Relaxed structures: Sc2AlN3

In Sc2AlN3, every Al atom was replaced by B, Ga, Y or In. Each began in the structure of Sc2AlN3, and the atoms and the lattice relaxed within its symmetry.

Sc2GaN3 (I4/mmm), held on the lattice of Sc2AlN3, relaxed in PBE (VASP):
{"group": "I4/mmm", "cell": {"a": 3.129, "c": 13.075}, "sites": [["Ga", "2a", 0, 0, 0], ["N", "2b", 0, 0, 0.5], ["N", "4e", 0, 0, 0.1641], ["Sc", "4e", 0, 0, 0.3365]]}
